Relaxed structures: Re2N

Films of Re2N with (10-10) faces were cut to different thicknesses. Each has the bulk's composition, and bare surfaces. The in-plane lattice was held at the bulk's, and all atoms relaxed.

Re2N (P63/mmc), relaxed in PBE (VASP):
{"group": "P6_3/mmc", "cell": {"a": 2.859, "c": 9.861}, "sites": [["N", "2d", "1/3", "2/3", 0.75], ["Re", "4f", "1/3", "2/3", 0.1054]]}

The (10-10) surface of Re2N (P63/mmc), 5.0 Å film, relaxed in PBE (VASP):
12
Lattice="2.8588 0 0 0 9.8605 0 0 0 16.301" pbc="T T F"
N 0 7.395 5.951
N 1.429 2.465 6.665
Re 1.429 6.072 6.732
Re 1.429 8.719 6.732
Re 0 1.091 7.367
Re 0 3.839 7.367
Re 0 6.022 8.934
Re 0 8.769 8.934
Re 1.429 1.142 9.569
Re 1.429 3.788 9.569
N 1.429 7.395 9.635
N 0 2.465 10.35

The (10-10) surface of Re2N (P63/mmc), 7.4 Å film, relaxed in PBE (VASP):
18
Lattice="2.8588 0 0 0 9.8605 0 0 0 18.7767" pbc="T T F"
N 0 7.395 5.924
N 1.429 2.465 6.623
Re 1.429 6.048 6.689
Re 1.429 8.742 6.689
Re 0 1.073 7.307
Re 0 3.857 7.307
Re 0 5.971 8.952
Re 0 8.82 8.952
N 0 2.465 9.059
N 1.429 7.395 9.718
Re 1.429 1.04 9.825
Re 1.429 3.89 9.825
Re 1.429 6.004 11.47
Re 1.429 8.787 11.47
Re 0 1.118 12.088
Re 0 3.812 12.088
N 0 7.395 12.153
N 1.429 2.465 12.853

The (10-10) surface of Re2N (P63/mmc), 9.9 Å film, relaxed in PBE (VASP):
24
Lattice="2.8588 0 0 0 9.8605 0 0 0 21.2524" pbc="T T F"
N 1.429 2.465 6.59
Re 1.429 5.93 6.632
Re 1.429 8.861 6.632
N 0 7.395 7.143
Re 0 1.077 7.318
Re 0 3.854 7.318
Re 0 5.967 8.948
Re 0 8.823 8.948
N 0 2.465 9.042
Re 1.429 1.033 9.787
Re 1.429 3.897 9.787
N 1.429 7.395 9.771
N 1.429 2.465 11.481
Re 1.429 5.964 11.466
Re 1.429 8.827 11.466
N 0 7.395 12.211
Re 0 1.037 12.304
Re 0 3.893 12.304
Re 0 6.007 13.935
Re 0 8.784 13.935
N 0 2.465 14.109
Re 1.429 1 14.62
Re 1.429 3.93 14.62
N 1.429 7.395 14.662
